Relaxed structures: Zr4O

One point defect at a time was put into Zr4O: O interstitial; Zr interstitial. The perfect cell has 30 atoms. Its lattice was held, and the atoms relaxed.

A neutral O interstitial in Zr4O (R-3), 30-atom cell, relaxed in r2SCAN:
{"group": "R3", "cell": {"a": 5.653, "c": 62.225}, "sites": [["O", "3a", 0, 0, 0], ["O", "3a", 0, 0, 0.125], ["O", "3a", 0, 0, 0.2082], ["O", "3a", 0, 0, 0.375], ["O", "3a", 0, 0, 0.5003], ["O", "3a", 0, 0, 0.6249], ["O", "3a", 0, 0, 0.875], ["Zr", "9b", 0.0004, 0.3322, 0.5206], ["Zr", "9b", 0.0013, 0.6712, 0.3962], ["Zr", "9b", 0.0018, 0.6585, 0.3127], ["Zr", "9b", 0.0022, 0.6601, 0.8126], ["Zr", "9b", 0.0041, 0.3366, 0.7704], ["Zr", "9b", 0.0051, 0.338, 0.2703], ["Zr", "9b", 0.0063, 0.6728, 0.8963], ["Zr", "9b", 0.0093, 0.3349, 0.0207]]}

A neutral O interstitial in Zr4O (R-3), 30-atom cell, relaxed in PBEsol:
{"group": "R3", "cell": {"a": 5.581, "c": 61.691}, "sites": [["O", "3a", 0, 0, 0.125], ["O", "3a", 0, 0, 0.3751], ["O", "3a", 0, 0, 0.4997], ["O", "3a", 0, 0, 0.625], ["O", "3a", 0, 0, 0.7917], ["O", "3a", 0, 0, 0.8751], ["O", "3a", 0, 0, 0], ["Zr", "9b", 0.0002, 0.6616, 0.437], ["Zr", "9b", 0.0003, 0.3296, 0.3963], ["Zr", "9b", 0.0005, 0.3308, 0.8963], ["Zr", "9b", 0.0014, 0.3344, 0.146], ["Zr", "9b", 0.0016, 0.3418, 0.3126], ["Zr", "9b", 0.0033, 0.6677, 0.2705], ["Zr", "9b", 0.0079, 0.6726, 0.5208], ["Zr", "9b", 0.009, 0.6741, 0.0207]]}

A neutral Zr interstitial in Zr4O (R-3), 30-atom cell, relaxed in r2SCAN:
{"group": "R3", "cell": {"a": 5.653, "c": 62.225}, "sites": [["O", "3a", 0, 0, 0.0005], ["O", "3a", 0, 0, 0.1233], ["O", "3a", 0, 0, 0.3749], ["O", "3a", 0, 0, 0.4975], ["O", "3a", 0, 0, 0.6263], ["O", "3a", 0, 0, 0.8696], ["Zr", "3a", 0, 0, 0.2312], ["Zr", "9b", 0.0008, 0.6701, 0.3956], ["Zr", "9b", 0.0009, 0.3365, 0.9394], ["Zr", "9b", 0.0013, 0.6588, 0.8106], ["Zr", "9b", 0.0017, 0.6586, 0.3134], ["Zr", "9b", 0.003, 0.5481, 0.2281], ["Zr", "9b", 0.0031, 0.3361, 0.7691], ["Zr", "9b", 0.0038, 0.3364, 0.5176], ["Zr", "9b", 0.0081, 0.3342, 0.021]]}

A neutral Zr interstitial in Zr4O (R-3), 30-atom cell, relaxed in PBEsol:
{"group": "R3", "cell": {"a": 5.581, "c": 61.691}, "sites": [["O", "3a", 0, 0, 0.1305], ["O", "3a", 0, 0, 0.3737], ["O", "3a", 0, 0, 0.5024], ["O", "3a", 0, 0, 0.625], ["O", "3a", 0, 0, 0.8768], ["O", "3a", 0, 0, 0.9995], ["Zr", "3a", 0, 0, 0.7688], ["Zr", "9b", 0.0002, 0.3315, 0.8975], ["Zr", "9b", 0.0011, 0.3407, 0.3124], ["Zr", "9b", 0.0017, 0.3345, 0.8156], ["Zr", "9b", 0.0022, 0.3343, 0.394], ["Zr", "9b", 0.0023, 0.6671, 0.2711], ["Zr", "9b", 0.008, 0.6734, 0.5228], ["Zr", "9b", 0.0087, 0.6736, 0.02], ["Zr", "9b", 0.1237, 0.7873, 0.1052]]}
